Relaxed structures: V12MnAl3

One point defect at a time was put into V12MnAl3: V vacancy (site 1 of 5); V vacancy (site 2 of 5). The perfect cell has 32 atoms. Its lattice was held, and the atoms relaxed.

V12MnAl3 (Pmmm), relaxed in r2SCAN:
{"group": "Pmmm", "cell": {"a": 4.726, "b": 4.747, "c": 9.502}, "sites": [["Al", "1h", 0.5, 0.5, 0.5], ["Al", "2q", 0, 0, 0.2486], ["Mn", "1f", 0.5, 0.5, 0], ["V", "2i", 0.2582, 0, 0], ["V", "2j", 0.2438, 0, 0.5], ["V", "2r", 0, 0.5, 0.1157], ["V", "2r", 0, 0.5, 0.3694], ["V", "4v", 0.5, 0.2585, 0.2404]]}

V12MnAl3 (Pmmm), relaxed in PBEsol:
{"group": "Pmmm", "cell": {"a": 4.701, "b": 4.71, "c": 9.453}, "sites": [["Al", "1h", 0.5, 0.5, 0.5], ["Al", "2q", 0, 0, 0.2489], ["Mn", "1f", 0.5, 0.5, 0], ["V", "2i", 0.2586, 0, 0], ["V", "2j", 0.2411, 0, 0.5], ["V", "2r", 0, 0.5, 0.1157], ["V", "2r", 0, 0.5, 0.37], ["V", "4v", 0.5, 0.2586, 0.2401]]}

V12MnAl3 (Pmmm), relaxed in r2SCAN+rVV10:
{"group": "Pmmm", "cell": {"a": 4.715, "b": 4.738, "c": 9.478}, "sites": [["Al", "1h", 0.5, 0.5, 0.5], ["Al", "2q", 0, 0, 0.2487], ["Mn", "1f", 0.5, 0.5, 0], ["V", "2i", 0.2582, 0, 0], ["V", "2j", 0.2444, 0, 0.5], ["V", "2r", 0, 0.5, 0.1157], ["V", "2r", 0, 0.5, 0.3694], ["V", "4v", 0.5, 0.2585, 0.2405]]}

A neutral V vacancy (site 1 of 5) in V12MnAl3 (Pmmm), 32-atom cell, relaxed in r2SCAN:
{"group": "Fmm2", "cell": {"a": 9.495, "b": 19.003, "c": 9.452}, "sites": [["Al", "8b", 0.25, 0.25, 0.2511], ["Al", "8c", 0, 0.1206, 0.4973], ["Al", "8c", 0, 0.1275, 0.0029], ["Mn", "8d", 0.2496, 0, 0.7451], ["V", "4a", 0, 0, 0.3459], ["V", "4a", 0, 0, 0.6339], ["V", "4a", 0, 0, 0.8972], ["V", "8c", 0, 0.2471, 0.3773], ["V", "8c", 0, 0.2471, 0.6208], ["V", "16e", 0.1262, 0.1193, 0.7532], ["V", "16e", 0.1326, 0.1207, 0.2486], ["V", "16e", 0.2464, 0.0567, 0.4982], ["V", "16e", 0.2469, 0.184, 0.5012]]}

A neutral V vacancy (site 1 of 5) in V12MnAl3 (Pmmm), 32-atom cell, relaxed in PBEsol:
{"group": "Fmm2", "cell": {"a": 9.42, "b": 18.906, "c": 9.402}, "sites": [["Al", "8b", 0.25, 0.25, 0.2511], ["Al", "8c", 0, 0.121, 0.4979], ["Al", "8c", 0, 0.127, 0.0027], ["Mn", "8d", 0.2495, 0, 0.7456], ["V", "4a", 0, 0, 0.3481], ["V", "4a", 0, 0, 0.6335], ["V", "4a", 0, 0, 0.8937], ["V", "8c", 0, 0.2472, 0.3783], ["V", "8c", 0, 0.2473, 0.6203], ["V", "16e", 0.127, 0.1194, 0.7528], ["V", "16e", 0.132, 0.1204, 0.2489], ["V", "16e", 0.2464, 0.0568, 0.4982], ["V", "16e", 0.2471, 0.1844, 0.5011]]}

A neutral V vacancy (site 1 of 5) in V12MnAl3 (Pmmm), 32-atom cell, relaxed in r2SCAN+rVV10:
{"group": "Fmm2", "cell": {"a": 9.477, "b": 18.955, "c": 9.429}, "sites": [["Al", "8b", 0.25, 0.25, 0.2511], ["Al", "8c", 0, 0.1206, 0.4973], ["Al", "8c", 0, 0.1275, 0.0031], ["Mn", "8d", 0.2496, 0, 0.7449], ["V", "4a", 0, 0, 0.3455], ["V", "4a", 0, 0, 0.634], ["V", "4a", 0, 0, 0.898], ["V", "8c", 0, 0.2471, 0.6209], ["V", "8c", 0, 0.2471, 0.3771], ["V", "16e", 0.1262, 0.1193, 0.7533], ["V", "16e", 0.1326, 0.1207, 0.2486], ["V", "16e", 0.2464, 0.0567, 0.4981], ["V", "16e", 0.2469, 0.184, 0.5011]]}

A neutral V vacancy (site 2 of 5) in V12MnAl3 (Pmmm), 32-atom cell, relaxed in r2SCAN:
{"group": "Fmm2", "cell": {"a": 9.495, "b": 19.003, "c": 9.452}, "sites": [["Al", "8c", 0, 0.1234, 0.7545], ["Al", "8c", 0, 0.126, 0.252], ["Al", "8d", 0.2473, 0, 0.9927], ["Mn", "8b", 0.25, 0.25, 0.0005], ["V", "4a", 0, 0, 0.1288], ["V", "4a", 0, 0, 0.3728], ["V", "4a", 0, 0, 0.6198], ["V", "8c", 0, 0.2488, 0.6236], ["V", "8c", 0, 0.2494, 0.381], ["V", "16e", 0.1281, 0.1277, 0.504], ["V", "16e", 0.1298, 0.1333, 0.0055], ["V", "16e", 0.243, 0.0637, 0.2405], ["V", "16e", 0.2497, 0.191, 0.2501]]}

A neutral V vacancy (site 2 of 5) in V12MnAl3 (Pmmm), 32-atom cell, relaxed in PBEsol:
{"group": "Fmm2", "cell": {"a": 9.42, "b": 18.906, "c": 9.402}, "sites": [["Al", "8c", 0, 0.1216, 0.7554], ["Al", "8c", 0, 0.1263, 0.2533], ["Al", "8d", 0.2436, 0, 0.9895], ["Mn", "8b", 0.25, 0.25, 0.0014], ["V", "4a", 0, 0, 0.1313], ["V", "4a", 0, 0, 0.3735], ["V", "4a", 0, 0, 0.6145], ["V", "8c", 0, 0.2483, 0.6241], ["V", "8c", 0, 0.2497, 0.3816], ["V", "16e", 0.1289, 0.1278, 0.5045], ["V", "16e", 0.1291, 0.1334, 0.0062], ["V", "16e", 0.2428, 0.0632, 0.2381], ["V", "16e", 0.2497, 0.191, 0.7511]]}

A neutral V vacancy (site 2 of 5) in V12MnAl3 (Pmmm), 32-atom cell, relaxed in r2SCAN+rVV10:
{"group": "Fmm2", "cell": {"a": 9.477, "b": 18.955, "c": 9.429}, "sites": [["Al", "8c", 0, 0.1233, 0.7547], ["Al", "8c", 0, 0.1259, 0.2518], ["Al", "8d", 0.2474, 0, 0.9928], ["Mn", "8b", 0.25, 0.25, 0.0004], ["V", "4a", 0, 0, 0.1272], ["V", "4a", 0, 0, 0.3731], ["V", "4a", 0, 0, 0.6207], ["V", "8c", 0, 0.2488, 0.6236], ["V", "8c", 0, 0.2493, 0.3809], ["V", "16e", 0.128, 0.1276, 0.5039], ["V", "16e", 0.1298, 0.1332, 0.0053], ["V", "16e", 0.2431, 0.0636, 0.2409], ["V", "16e", 0.2496, 0.191, 0.2501]]}
